Relaxed structures: NiFe

One point defect at a time was put into NiFe: Ni-on-Fe antisite; Ni vacancy; B interstitial. The perfect cell has 32 atoms. Its lattice was held, and the atoms relaxed.

A neutral Ni-on-Fe antisite in NiFe (P4/mmm), 32-atom cell, spin-polarized, relaxed in PBEsol:
{"group": "I4/mmm", "cell": {"a": 9.896, "c": 7.048}, "sites": [["Fe", "2b", 0, 0, 0.5], ["Fe", "4c", 0, 0.5, 0], ["Fe", "8h", 0.2484, 0.2484, 0.5], ["Fe", "8i", 0, 0.2495, 0], ["Fe", "8j", 0, 0.2499, 0.5], ["Ni", "2a", 0, 0, 0], ["Ni", "16k", 0.1249, 0.3751, 0.25], ["Ni", "16m", 0.1245, 0.1245, 0.2488]]}
